Relaxed structures: CrRh2Te4

In CrRh2Te4, every Rh atom was replaced by Co or Ir. Each began in the structure of CrRh2Te4, and the atoms and the lattice relaxed within its symmetry.

CrCo2Te4 (C2/m), held on the lattice of CrRh2Te4, spin-polarized, relaxed in PBEsol (VASP):
{"group": "C2/m", "cell": {"a": 12.782, "b": 4.016, "c": 6.971, "beta": 121.92}, "sites": [["Co", "4i", 0.2481, 0, 0.257], ["Cr", "2a", 0, 0, 0], ["Te", "4i", 0.1353, 0.5, 0.9661], ["Te", "4i", 0.1363, 0, 0.4733]]}
